Relaxed structures: Sr2Au3Al4Sb

In Sr2Au3Al4Sb, one Au atom in 12 (4-fold site) was replaced by Zn or In. All runs used one cell of 40 atoms, in which the atoms and the lattice relaxed.

Sr2Au3Al4Sb (P-4m2), relaxed in r2SCAN:
{"group": "P-4m2", "cell": {"a": 4.54, "c": 10.74}, "sites": [["Al", "1c", 0.5, 0.5, 0.5], ["Al", "1d", 0, 0, 0.5], ["Al", "2g", 0, 0.5, 0.1447], ["Au", "1a", 0, 0, 0], ["Au", "2g", 0, 0.5, 0.3783], ["Sb", "1b", 0.5, 0.5, 0], ["Sr", "2g", 0, 0.5, 0.7445]]}

Sr2Au3Al4Sb (P-4m2), relaxed in PBEsol:
{"group": "P-4m2", "cell": {"a": 4.5, "c": 10.713}, "sites": [["Al", "1c", 0.5, 0.5, 0.5], ["Al", "1d", 0, 0, 0.5], ["Al", "2g", 0, 0.5, 0.1457], ["Au", "1a", 0, 0, 0], ["Au", "2g", 0, 0.5, 0.3782], ["Sb", "1b", 0.5, 0.5, 0], ["Sr", "2g", 0, 0.5, 0.7446]]}

Sr2Au3Al4Sb (P-4m2), relaxed in r2SCAN+SOC:
{"group": "P-4m2", "cell": {"a": 4.526, "c": 10.728}, "sites": [["Al", "1c", 0.5, 0.5, 0.5], ["Al", "1d", 0, 0, 0.5], ["Al", "2g", 0, 0.5, 0.1452], ["Au", "1a", 0, 0, 0], ["Au", "2g", 0, 0.5, 0.3783], ["Sb", "1b", 0.5, 0.5, 0], ["Sr", "2g", 0, 0.5, 0.744]]}

Sr2Au3Al4Sb (P-4m2), relaxed in HSE06:
{"group": "P-4m2", "cell": {"a": 4.52, "c": 10.872}, "sites": [["Al", "1c", 0.5, 0.5, 0.5], ["Al", "1d", 0, 0, 0.5], ["Al", "2g", 0, 0.5, 0.1462], ["Au", "1a", 0, 0, 0], ["Au", "2g", 0, 0.5, 0.3775], ["Sb", "1b", 0.5, 0.5, 0], ["Sr", "2g", 0, 0.5, 0.7437]]}

Sr2Au3Al4Sb (P-4m2), relaxed in HISS:
{"group": "P-4m2", "cell": {"a": 4.499, "c": 10.907}, "sites": [["Al", "1c", 0.5, 0.5, 0.5], ["Al", "1d", 0, 0, 0.5], ["Al", "2g", 0, 0.5, 0.1464], ["Au", "1a", 0, 0, 0], ["Au", "2g", 0, 0.5, 0.3764], ["Sb", "1b", 0.5, 0.5, 0], ["Sr", "2g", 0, 0.5, 0.7432]]}

Zn substituting for Au (4-fold site) in Sr2Au3Al4Sb (P-4m2), 1 in 12, relaxed in r2SCAN:
{"group": "I-4m2", "cell": {"a": 9.087, "c": 21.484}, "sites": [["Al", "2c", 0, 0.5, 0.25], ["Al", "2d", 0, 0.5, 0.75], ["Al", "4e", 0, 0, 0.2509], ["Al", "8h", 0.2485, 0.2515, 0.75], ["Al", "8i", 0, 0.2504, 0.5705], ["Al", "8i", 0, 0.2566, 0.0744], ["Au", "2b", 0, 0, 0.5], ["Au", "4f", 0, 0.5, 0.0023], ["Au", "8i", 0, 0.2495, 0.1906], ["Au", "8i", 0, 0.251, 0.6879], ["Sb", "8g", 0.2455, 0.2455, 0], ["Sr", "8i", 0, 0.2469, 0.3721], ["Sr", "8i", 0, 0.2485, 0.8725], ["Zn", "2a", 0, 0, 0]]}

Zn substituting for Au (4-fold site) in Sr2Au3Al4Sb (P-4m2), 1 in 12, relaxed in PBEsol:
{"group": "I-4m2", "cell": {"a": 8.998, "c": 21.461}, "sites": [["Al", "2c", 0, 0.5, 0.25], ["Al", "2d", 0, 0.5, 0.75], ["Al", "4e", 0, 0, 0.2511], ["Al", "8h", 0.2483, 0.2517, 0.75], ["Al", "8i", 0, 0.2502, 0.5712], ["Al", "8i", 0, 0.2569, 0.0751], ["Au", "2b", 0, 0, 0.5], ["Au", "4f", 0, 0.5, 0.0019], ["Au", "8i", 0, 0.2494, 0.1905], ["Au", "8i", 0, 0.2511, 0.6878], ["Sb", "8g", 0.2457, 0.2457, 0], ["Sr", "8i", 0, 0.2469, 0.3719], ["Sr", "8i", 0, 0.2485, 0.8724], ["Zn", "2a", 0, 0, 0]]}

Zn substituting for Au (4-fold site) in Sr2Au3Al4Sb (P-4m2), 1 in 12, relaxed in r2SCAN+SOC:
{"group": "I-4m2", "cell": {"a": 9.054, "c": 21.486}, "sites": [["Al", "2c", 0, 0.5, 0.25], ["Al", "2d", 0, 0.5, 0.75], ["Al", "4e", 0, 0, 0.2509], ["Al", "8h", 0.2484, 0.2516, 0.75], ["Al", "8i", 0, 0.2504, 0.5709], ["Al", "8i", 0, 0.2576, 0.0749], ["Au", "2b", 0, 0, 0.5], ["Au", "4f", 0, 0.5, 0.0021], ["Au", "8i", 0, 0.2495, 0.1906], ["Au", "8i", 0, 0.2511, 0.6879], ["Sb", "8g", 0.2455, 0.2455, 0], ["Sr", "8i", 0, 0.2465, 0.3717], ["Sr", "8i", 0, 0.2487, 0.8721], ["Zn", "2a", 0, 0, 0]]}

Zn substituting for Au (4-fold site) in Sr2Au3Al4Sb (P-4m2), 1 in 12, relaxed in HSE06:
{"group": "I-4m2", "cell": {"a": 9.053, "c": 21.727}, "sites": [["Al", "2c", 0, 0.5, 0.25], ["Al", "2d", 0, 0.5, 0.75], ["Al", "4e", 0, 0, 0.251], ["Al", "8h", 0.2483, 0.2517, 0.75], ["Al", "8i", 0, 0.25, 0.5714], ["Al", "8i", 0, 0.2579, 0.0752], ["Au", "2b", 0, 0, 0.5], ["Au", "4f", 0, 0.5, 0.0024], ["Au", "8i", 0, 0.2495, 0.1903], ["Au", "8i", 0, 0.2511, 0.6876], ["Sb", "8g", 0.2461, 0.2461, 0], ["Sr", "8i", 0, 0.2469, 0.3715], ["Sr", "8i", 0, 0.2483, 0.8721], ["Zn", "2a", 0, 0, 0]]}

In substituting for Au (4-fold site) in Sr2Au3Al4Sb (P-4m2), 1 in 12, relaxed in r2SCAN:
{"group": "I-4m2", "cell": {"a": 9.137, "c": 21.488}, "sites": [["Al", "2c", 0, 0.5, 0.25], ["Al", "2d", 0, 0.5, 0.75], ["Al", "4e", 0, 0, 0.25], ["Al", "8h", 0.2487, 0.2513, 0.75], ["Al", "8i", 0, 0.2521, 0.5717], ["Al", "8i", 0, 0.2695, 0.0751], ["Au", "2b", 0, 0, 0.5], ["Au", "4f", 0, 0.5, 0.5005], ["Au", "8i", 0, 0.2503, 0.1908], ["Au", "8i", 0, 0.2505, 0.6889], ["In", "2a", 0, 0, 0], ["Sb", "8g", 0.2498, 0.2498, 0], ["Sr", "8i", 0, 0.2432, 0.3712], ["Sr", "8i", 0, 0.2484, 0.8718]]}

In substituting for Au (4-fold site) in Sr2Au3Al4Sb (P-4m2), 1 in 12, relaxed in PBEsol:
{"group": "I-4m2", "cell": {"a": 9.056, "c": 21.428}, "sites": [["Al", "2c", 0, 0.5, 0.25], ["Al", "2d", 0, 0.5, 0.75], ["Al", "4e", 0, 0, 0.2501], ["Al", "8h", 0.2487, 0.2513, 0.75], ["Al", "8i", 0, 0.2517, 0.5725], ["Al", "8i", 0, 0.2704, 0.0755], ["Au", "2b", 0, 0, 0.5], ["Au", "4f", 0, 0.5, 0.501], ["Au", "8i", 0, 0.2501, 0.1908], ["Au", "8i", 0, 0.2505, 0.689], ["In", "2a", 0, 0, 0], ["Sb", "8g", 0.2498, 0.2498, 0.5], ["Sr", "8i", 0, 0.2434, 0.3711], ["Sr", "8i", 0, 0.248, 0.8718]]}

In substituting for Au (4-fold site) in Sr2Au3Al4Sb (P-4m2), 1 in 12, relaxed in r2SCAN+SOC:
{"group": "I-4m2", "cell": {"a": 9.113, "c": 21.453}, "sites": [["Al", "2c", 0, 0.5, 0.25], ["Al", "2d", 0, 0.5, 0.75], ["Al", "4e", 0, 0, 0.25], ["Al", "8h", 0.2487, 0.2513, 0.75], ["Al", "8i", 0, 0.2522, 0.572], ["Al", "8i", 0, 0.27, 0.0754], ["Au", "2b", 0, 0, 0.5], ["Au", "4f", 0, 0.5, 0.5003], ["Au", "8i", 0, 0.2502, 0.1909], ["Au", "8i", 0, 0.2507, 0.689], ["In", "2a", 0, 0, 0], ["Sb", "8g", 0.2499, 0.2499, 0], ["Sr", "8i", 0, 0.243, 0.3709], ["Sr", "8i", 0, 0.2484, 0.8716]]}

In substituting for Au (4-fold site) in Sr2Au3Al4Sb (P-4m2), 1 in 12, relaxed in HSE06:
{"group": "I-4m2", "cell": {"a": 9.115, "c": 21.656}, "sites": [["Al", "2c", 0, 0.5, 0.25], ["Al", "2d", 0, 0.5, 0.75], ["Al", "4e", 0, 0, 0.2499], ["Al", "8h", 0.2486, 0.2514, 0.75], ["Al", "8i", 0, 0.2522, 0.5725], ["Al", "8i", 0, 0.2698, 0.0754], ["Au", "2b", 0, 0, 0.5], ["Au", "4f", 0, 0.5, 0.5005], ["Au", "8i", 0, 0.2503, 0.1906], ["Au", "8i", 0, 0.2505, 0.6888], ["In", "2a", 0, 0, 0], ["Sb", "8g", 0.2495, 0.2495, 0.5], ["Sr", "8i", 0, 0.2438, 0.3708], ["Sr", "8i", 0, 0.2477, 0.8716]]}

In substituting for Au (4-fold site) in Sr2Au3Al4Sb (P-4m2), 1 in 12, relaxed in HISS:
{"group": "I-4m2", "cell": {"a": 9.071, "c": 21.717}, "sites": [["Al", "2c", 0, 0.5, 0.25], ["Al", "2d", 0, 0.5, 0.75], ["Al", "4e", 0, 0, 0.2498], ["Al", "8h", 0.2487, 0.2513, 0.75], ["Al", "8i", 0, 0.2523, 0.5729], ["Al", "8i", 0, 0.269, 0.0753], ["Au", "2b", 0, 0, 0.5], ["Au", "4f", 0, 0.5, 0.5003], ["Au", "8i", 0, 0.2503, 0.1899], ["Au", "8i", 0, 0.2505, 0.6884], ["In", "2a", 0, 0, 0], ["Sb", "8g", 0.2489, 0.2489, 0.5], ["Sr", "8i", 0, 0.2445, 0.3704], ["Sr", "8i", 0, 0.2474, 0.8714]]}
